Crystal record: BaSrBi2O2S3 (Cm)

BaSrBi2O2S3 was built from Sr2Bi2O2Se3 (P21/c) by replacing 50% of the Sr by Ba in an ordered pattern, then replacing Se by S.

Method
Our DFT code relaxed the cell in HSE06, with our DFT code's soft PAW datasets, plane waves to 420 eV, Gaussian smearing of 0.02 eV, and energies, forces and stresses corrected to twice the k-points along each axis by r2SCAN's change. A copy was also relaxed with r2SCAN (our DFT code) and the machine-learned potential MACE-MPA-0.

Computing times, on virtual CPUs of a shared AMD EPYC server
Method | k-points | One run
HSE06 (our DFT code) | 4×4×4 | 2.1 min on 2 CPUs
r2SCAN (our DFT code) | 7×7×7 | 3.9 min on 1 CPU
OFR2 (VASP) | 7×7×7 | not given
LAK (VASP) | 7×7×7 | not given
HSE12s (our DFT code) | 4×4×4 | 1.9 min on 2 CPUs
MACE-MPA-0 | n/a | under 1 s on 1 CPU
One run is the wall time to compute the 9-atom cell from scratch, at fixed geometry with those k-points, plus any analysis of its bands, orbitals and charges, which differs between methods. Semilocal runs correct the energies, forces and stresses of HSE06 (our DFT code) and HSE12s (our DFT code) for a coarse k-mesh, and a single run's time leaves them out.

Spin-orbit coupling is left out of the properties listed below, though the crystal holds Bi. The formation energy's elemental references include the S8 molecule. The HSE06 k-mesh is coarse, which can put its gap about 0.05 eV off.

Structure
The crystal is monoclinic, Cm (No. 8), with a = 13.428 Å, b = 4.029 Å, c = 9.738 Å, β = 125.0°. Its sites are O 2a (0.6942, 0, 0.350), 2a (0.3188, 0, 0.658); S 2a (0.9973, 0, 0.997), 2a (0.3599, 0, 0.271), 2a (0.6335, 0, 0.717); Ba 2a (0.0920, 0, 0.390); Sr 2a (0.9028, 0, 0.617); Bi 2a (0.6907, 0, 0.137), 2a (0.3107, 0, 0.863).

Stability
At 0 K, HSE06 finds no imaginary vibration at the zone centre.

Properties
Property | Method and value
Band gap (eV) | HSE06 gives 2.25, r2SCAN gives 1.92
Formation energy (eV/atom) | HSE06 gives −1.581, r2SCAN gives −1.724, MACE-MPA-0 gives −1.583
Volume per atom (Å³) | HSE06 gives 23.97, r2SCAN gives 23.98, MACE-MPA-0 gives 24.71
Bulk modulus (GPa) | MACE-MPA-0 gives 32
Harmonic-mean hole mass (m_e) | r2SCAN gives 0.66
Shear modulus (GPa) | MACE-MPA-0 gives 17